Computed properties of Na6CdGe2 (C2/m)

The starting structure is a calculated one from the Open Quantum Materials Database.

We optimised the atoms and lattice with plane-wave r2SCAN in our DFT code, keeping the symmetry. We then ran MGGAC (VASP) on the result. For comparison we relaxed it with PBEsol (our DFT code) and the machine-learned potential PET-OMat-S.

Computing times, on virtual CPUs of a shared AMD EPYC server
Method | k-points | One run
r2SCAN (our DFT code) | 7×7×3 | 49 s on 1 CPU
r2SCAN (GPAW) | 7×7×3 | not given
PBEsol (our DFT code) | 7×7×3 | 42 s on 1 CPU
r2SCAN+SOC (our DFT code) | 7×7×3 | 51 s on 2 CPUs
MGGAC (VASP) | 7×7×3 | not given
HSE06 (our DFT code) | 7×7×3 | 42 s on 6 CPUs
HSE12s (our DFT code) | 7×7×3 | 43 s on 6 CPUs
PET-OMat-S | n/a | under 1 s on 1 CPU
One run is the wall time to compute the 9-atom cell from scratch, at fixed geometry with those k-points, plus any analysis of its bands, orbitals and charges, which differs between methods.

MGGAC is a meta-GGA whose exchange comes from a model hole and depends on the kinetic energy density alone. The density of states is a broadened average over interpolated bands, and can be 20% or more from the value at the Fermi level itself.

{"space_group": "C2/m (No. 12)", "abc_angstrom": [10.03, 5.19, 9.174], "angles": [90, 100.24, 90], "sites": [["Na", "4i", 0.179, 0, 0.5807], ["Na", "4i", 0.7098, 0, 0.0809], ["Na", "4i", 0.4758, 0, 0.2722], ["Ge", "4i", 0.16, 0, 0.2526], ["Cd", "2a", 0, 0, 0]]}

At 0 K, PBEsol finds no imaginary vibration at the zone centre.

Property | r2SCAN | PBEsol | PET-OMat-S | MGGAC
Band gap (eV) | 0.00 | 0.00 | n/a | 0.25
Formation energy (eV/atom) | −0.145 | −0.088 | −0.111 | n/a
Volume per atom (Å³) | 26.11 | 25.97 | 27.18 | n/a
Bulk modulus (GPa) | n/a | 17 | 17 | n/a
Density of states at E_F (states/eV per atom) | 0.07 | 0.14 | n/a | n/a
Shear modulus (GPa) | n/a | 9 | 10 | n/a
Debye temperature from elasticity (K) | n/a | 197 | 212 | n/a
Highest phonon at Γ (cm⁻¹) | n/a | 211 | 210 | n/a

It has no band gap in r2SCAN. It has none in HSE06 or HSE12s either.